Relaxed structures: Ge7C

In Ge7C, one Ge atom in 56 (site 1 of 5) was replaced by Al or Mn. All runs used one cell of 64 atoms, in which the atoms and the lattice relaxed.

Al substituting for Ge (site 1 of 5) in Ge7C (Pmm2), 1 in 56, relaxed in r2SCAN:
{"group": "Fmm2", "cell": {"a": 15.181, "b": 15.373, "c": 21.665}, "sites": [["Al", "4a", 0, 0, 0.9989], ["C", "8b", 0.25, 0.25, 0.2476], ["C", "8b", 0.25, 0.25, 0.4972], ["C", "8c", 0, 0.2481, 0.497], ["C", "8c", 0, 0.2499, 0.2473], ["Ge", "4a", 0, 0, 0.25], ["Ge", "4a", 0, 0, 0.4999], ["Ge", "4a", 0, 0, 0.7506], ["Ge", "8c", 0, 0.1413, 0.4432], ["Ge", "8c", 0, 0.1424, 0.6933], ["Ge", "8c", 0, 0.1426, 0.1928], ["Ge", "8c", 0, 0.143, 0.9445], ["Ge", "8d", 0.1238, 0, 0.0698], ["Ge", "8d", 0.1247, 0, 0.8198], ["Ge", "8d", 0.1248, 0, 0.5691], ["Ge", "8d", 0.125, 0, 0.319], ["Ge", "8d", 0.2492, 0, 0.0008], ["Ge", "8d", 0.2496, 0, 0.7506], ["Ge", "16e", 0.1236, 0.1358, 0.8745], ["Ge", "16e", 0.1249, 0.2499, 0.5473], ["Ge", "16e", 0.1251, 0.1348, 0.3745], ["Ge", "16e", 0.1252, 0.1348, 0.6244], ["Ge", "16e", 0.1254, 0.2499, 0.7973], ["Ge", "16e", 0.1257, 0.1344, 0.1244], ["Ge", "16e", 0.2494, 0.1422, 0.9431], ["Ge", "16e", 0.2499, 0.1426, 0.6936]]}

Al substituting for Ge (site 1 of 5) in Ge7C (Pmm2), 1 in 56, relaxed in PBEsol:
{"group": "Fmm2", "cell": {"a": 15.133, "b": 15.359, "c": 21.668}, "sites": [["Al", "4a", 0, 0, 0.998], ["C", "8b", 0.25, 0.25, 0.2478], ["C", "8b", 0.25, 0.25, 0.4975], ["C", "8c", 0, 0.2479, 0.4974], ["C", "8c", 0, 0.2499, 0.2476], ["Ge", "4a", 0, 0, 0.2497], ["Ge", "4a", 0, 0, 0.4997], ["Ge", "4a", 0, 0, 0.7505], ["Ge", "8c", 0, 0.1416, 0.4435], ["Ge", "8c", 0, 0.1428, 0.6936], ["Ge", "8c", 0, 0.1432, 0.1931], ["Ge", "8c", 0, 0.1439, 0.9448], ["Ge", "8d", 0.1232, 0, 0.0702], ["Ge", "8d", 0.1246, 0, 0.8204], ["Ge", "8d", 0.1249, 0, 0.5696], ["Ge", "8d", 0.1249, 0, 0.3194], ["Ge", "8d", 0.2489, 0, 0.0006], ["Ge", "8d", 0.2495, 0, 0.7505], ["Ge", "16e", 0.1235, 0.1367, 0.8744], ["Ge", "16e", 0.1249, 0.2499, 0.5465], ["Ge", "16e", 0.1251, 0.1357, 0.3744], ["Ge", "16e", 0.1253, 0.1356, 0.6244], ["Ge", "16e", 0.1254, 0.2499, 0.7964], ["Ge", "16e", 0.1257, 0.1353, 0.1243], ["Ge", "16e", 0.2493, 0.1427, 0.9433], ["Ge", "16e", 0.2499, 0.143, 0.6939]]}

Mn substituting for Ge (site 1 of 5) in Ge7C (Pmm2), 1 in 56, spin-polarized, relaxed in r2SCAN:
{"group": "Fmm2", "cell": {"a": 15.148, "b": 15.439, "c": 21.575}, "sites": [["C", "8b", 0.25, 0.25, 0.2472], ["C", "8b", 0.25, 0.25, 0.4974], ["C", "8c", 0, 0.2432, 0.498], ["C", "8c", 0, 0.2498, 0.7473], ["Ge", "4a", 0, 0, 0.2497], ["Ge", "4a", 0, 0, 0.5003], ["Ge", "4a", 0, 0, 0.7512], ["Ge", "8c", 0, 0.139, 0.4432], ["Ge", "8c", 0, 0.1418, 0.6935], ["Ge", "8c", 0, 0.1431, 0.1928], ["Ge", "8c", 0, 0.1483, 0.9484], ["Ge", "8d", 0.1175, 0, 0.0674], ["Ge", "8d", 0.124, 0, 0.821], ["Ge", "8d", 0.1249, 0, 0.3189], ["Ge", "8d", 0.1268, 0, 0.5691], ["Ge", "8d", 0.2465, 0, 0.9997], ["Ge", "8d", 0.2491, 0, 0.7514], ["Ge", "16e", 0.1221, 0.136, 0.8757], ["Ge", "16e", 0.1246, 0.1341, 0.1234], ["Ge", "16e", 0.1247, 0.2496, 0.7973], ["Ge", "16e", 0.1252, 0.1346, 0.3743], ["Ge", "16e", 0.1252, 0.2485, 0.5478], ["Ge", "16e", 0.1256, 0.1341, 0.6249], ["Ge", "16e", 0.2492, 0.1428, 0.9428], ["Ge", "16e", 0.2496, 0.1418, 0.1935], ["Mn", "4a", 0, 0, 0.9896]]}

Mn substituting for Ge (site 1 of 5) in Ge7C (Pmm2), 1 in 56, spin-polarized, relaxed in PBEsol:
{"group": "Fmm2", "cell": {"a": 15.073, "b": 15.415, "c": 21.574}, "sites": [["C", "8b", 0.25, 0.25, 0.2473], ["C", "8b", 0.25, 0.25, 0.4977], ["C", "8c", 0, 0.2433, 0.4988], ["C", "8c", 0, 0.2496, 0.7476], ["Ge", "4a", 0, 0, 0.249], ["Ge", "4a", 0, 0, 0.5001], ["Ge", "4a", 0, 0, 0.7512], ["Ge", "8c", 0, 0.1398, 0.4434], ["Ge", "8c", 0, 0.142, 0.6939], ["Ge", "8c", 0, 0.1439, 0.1928], ["Ge", "8c", 0, 0.1474, 0.9502], ["Ge", "8d", 0.1121, 0, 0.0663], ["Ge", "8d", 0.124, 0, 0.8219], ["Ge", "8d", 0.1246, 0, 0.3195], ["Ge", "8d", 0.1279, 0, 0.5691], ["Ge", "8d", 0.2444, 0, 0.9995], ["Ge", "8d", 0.249, 0, 0.7514], ["Ge", "16e", 0.1213, 0.1367, 0.8759], ["Ge", "16e", 0.1246, 0.1344, 0.1229], ["Ge", "16e", 0.1246, 0.2493, 0.7963], ["Ge", "16e", 0.1254, 0.1356, 0.3741], ["Ge", "16e", 0.1254, 0.2484, 0.5472], ["Ge", "16e", 0.1257, 0.1346, 0.6249], ["Ge", "16e", 0.2489, 0.1432, 0.9431], ["Ge", "16e", 0.2493, 0.142, 0.1938], ["Mn", "4a", 0, 0, 0.9878]]}
